Computed properties of MnNiIrSn (Pmmm)

MnNiIrSn was derived from MnCo2Sn (P4/mmm) by replacing 50% of the Co by Ru in an ordered pattern, then replacing Ru by Ir, then replacing Co by Ni.

Our DFT code relaxed the cell in PBEsol, with our DFT code's soft PAW datasets, plane waves to 420 eV, Gaussian smearing of 0.1 eV. A copy was also relaxed with the machine-learned potential MACE-MPA-0, r2SCAN (our DFT code) and MS-B86bl (VASP).

Computing times, on virtual CPUs of a shared AMD EPYC server
Method | k-points | One run
PBEsol (our DFT code) | 11×10×9 | 64 s on 1 CPU
r2SCAN (our DFT code) | 11×10×9 | 59 s on 1 CPU
MS-B86bl (VASP) | 11×10×9 | not given
MACE-MPA-0 | n/a | under 1 s on 1 CPU
PBEsol+DMFT (w2dynamics) | 14×12×12 | not given
One run is the wall time to compute the 4-atom cell from scratch, at fixed geometry with those k-points, plus any analysis of its bands, orbitals and charges, which differs between methods. DMFT's k-points and times are for primitive cells, which can have fewer atoms, and one run covers its bands and all the iterations of its loop.

The formation energy's elemental references include antiferromagnetic fcc Mn. MS-B86bl is a meta-GGA “made simple”, meant for molecules on metals. The density of states is a broadened average over interpolated bands, and can be 20% or more from the value at the Fermi level itself. Bulk MnNiIrSn was computed with parallel spins. At its relaxed geometry under PBEsol, the lower of two antiparallel starts ends about 40 meV per magnetic atom higher, and no other order was tried.

The crystal is orthorhombic (Pmmm). Its primitive cell in fractional coordinates:
a, b, c = 3.673, 3.889, 4.002 Å; α, β, γ = 90°, 90°, 90°
Mn 0 0 0
Ni 0.5 0 0.5
Ir 0.5 0.5 0
Sn 0 0.5 0.5

At 0 K, PBEsol finds no imaginary vibration at the zone centre.

Property | PBEsol | MACE-MPA-0 | r2SCAN | MS-B86bl
Formation energy (eV/atom) | −0.113 | −0.164 | −0.250 | −0.242
Spin moment per atom (μB) | 1.01 | n/a | 1.13 | 1.09
Volume per atom (Å³) | 14.29 | 14.90 | 14.74 | 14.57
Bulk modulus (GPa) | 191 | 163 | n/a | n/a
Density of states at E_F (states/eV per atom) | 0.50 | n/a | 0.38 | 0.39
Shear modulus (GPa) | 84 | 61 | n/a | n/a
Debye temperature from elasticity (K) | 358 | 308 | n/a | n/a

It has no band gap in PBEsol, and the states at the Fermi level are mainly Mn d, Ni d and Ir d. mBEEF in the program VASP has no result, as it relaxes the parent to another structure. The hybrid HSE06 in our DFT code has no result, as it relaxes the parent to another structure. Dynamical mean-field theory (PBEsol+DMFT in w2dynamics; U = 6 eV and J = 0.76 eV on Mn d; U = 8.5 eV and J = 0.93 eV on Ni d) describes the paramagnet at 600 K. Such results depend on U and J. The paramagnet is a bad metal, in which d electrons of Mn scatter too strongly to form quasiparticles, so it has no mass enhancement. It has unscreened d moments of up to 3.5 μB.